Relaxed structures: Si

In pure Si, one Si atom in 36 (site 3 of 3) was replaced by B, C or Sb. All runs used one cell of 36 atoms, in which the atoms and the lattice relaxed.

B substituting for Si (site 3 of 3) in Si (Cmcm), 1 in 36, relaxed in PBEsol:
36
Lattice="5.6117 -5.3188 0.0277 -5.6117 -5.3188 0.0277 0 0.0656 -12.6546" pbc="T T T"
Si -1.868 -2.651 -11.868
Si 1.871 -2.66 -11.936
Si -0.002 -7.969 -11.84
Si 1.871 -4.937 -11.494
Si -0.023 -10.26 -11.416
Si -1.847 -4.941 -11.444
Si -3.741 -6.032 -10.597
Si 0.031 -6.006 -10.52
Si 3.711 -6.006 -10.52
Si -3.741 -6.209 -8.269
Si 0.222 -5.93 -8.168
Si 3.519 -5.93 -8.168
Si -1.853 -5.016 -7.478
Si -0.018 -10.334 -7.45
B 1.871 -4.989 -7.405
Si 1.871 -2.978 -7.099
Si -1.911 -2.709 -7.077
Si 0.041 -8.028 -7.049
Si 0.005 -2.567 -5.661
Si -1.875 -7.886 -5.633
Si 1.871 -7.85 -5.56
Si 1.871 -5.524 -5.4
Si -1.881 -5.602 -5.187
Si 0.01 -0.284 -5.214
Si 0.016 -4.521 -4.356
Si 3.725 -4.521 -4.356
Si -3.741 -4.5 -4.296
Si -3.741 -4.537 -1.958
Si 0.005 -4.532 -2.016
Si 3.736 -4.532 -2.016
Si -1.852 -5.606 -1.09
Si 1.871 -5.614 -1.119
Si -0.018 -0.287 -1.117
Si -1.854 -7.89 -0.674
Si -0.017 -2.571 -0.701
Si 1.871 -7.889 -0.637

C substituting for Si (site 3 of 3) in Si (Cmcm), 1 in 36, relaxed in PBEsol:
36
Lattice="5.6621 -5.2885 0.0578 -5.6621 -5.2885 0.0578 0 0.1374 -12.5281" pbc="T T T"
Si 1.887 -2.526 -11.86
Si -0.001 -7.813 -11.677
Si -1.886 -2.524 -11.734
Si 1.887 -4.778 -11.355
Si -1.854 -4.799 -11.259
Si -0.034 -10.088 -11.202
Si -3.775 -5.883 -10.493
Si 0.059 -5.831 -10.376
Si 3.716 -5.831 -10.376
Si -3.775 -6.197 -8.189
Si 0.285 -5.82 -8.014
Si 3.49 -5.82 -8.014
Si -1.866 -4.973 -7.378
Si -0.022 -10.262 -7.32
C 1.887 -4.96 -7.256
Si 1.887 -3.01 -6.991
Si -1.957 -2.66 -6.993
Si 0.07 -7.948 -6.935
Si -1.876 -7.856 -5.585
Si -0.011 -2.568 -5.643
Si 1.887 -7.809 -5.471
Si 1.887 -5.477 -5.335
Si 0.032 -0.284 -5.158
Si -1.919 -5.573 -5.1
Si -0.002 -4.51 -4.316
Si 3.777 -4.51 -4.316
Si -3.775 -4.481 -4.205
Si 0.008 -4.509 -1.97
Si 3.766 -4.509 -1.97
Si -3.775 -4.518 -1.868
Si 1.887 -5.574 -1.095
Si -0.032 -0.265 -1.097
Si -1.856 -5.554 -1.039
Si -0.03 -2.539 -0.671
Si -1.857 -7.827 -0.613
Si 1.887 -7.829 -0.547

Sb substituting for Si (site 3 of 3) in Si (Cmcm), 1 in 36, relaxed in PBEsol:
36
Lattice="5.8326 -5.351 -0.0187 -5.8326 -5.351 -0.0187 0 -0.0445 -12.6045" pbc="T T T"
Si -0.003 -8.165 -11.983
Si -1.942 -2.814 -11.965
Si 1.944 -2.808 -11.927
Si 0.013 -10.453 -11.522
Si -1.957 -5.102 -11.503
Si 1.944 -5.102 -11.458
Si -3.888 -6.154 -10.673
Si -0.02 -6.17 -10.718
Si 3.908 -6.17 -10.718
Si -0.175 -6.221 -8.382
Si 4.063 -6.221 -8.382
Si -3.888 -6.038 -8.321
Sb 1.944 -5.007 -7.578
Si 0.016 -10.398 -7.461
Si -1.96 -5.047 -7.443
Si -0.03 -8.117 -6.99
Si -1.914 -2.766 -6.971
Si 1.944 -2.552 -6.877
Si 1.944 -7.977 -5.668
Si -1.925 -7.952 -5.585
Si -0.019 -2.601 -5.566
Si -1.936 -5.657 -5.149
Si 1.944 -5.707 -5.072
Si -0.008 -0.306 -5.13
Si -3.888 -4.609 -4.344
Si 0.003 -4.612 -4.31
Si 3.886 -4.612 -4.31
Si -3.888 -4.608 -1.995
Si 0.002 -4.621 -1.96
Si 3.886 -4.621 -1.96
Si -1.955 -5.679 -1.187
Si 1.944 -5.677 -1.155
Si 0.011 -0.328 -1.169
Si -1.954 -7.971 -0.71
Si 1.944 -7.973 -0.721
Si 0.009 -2.62 -0.692
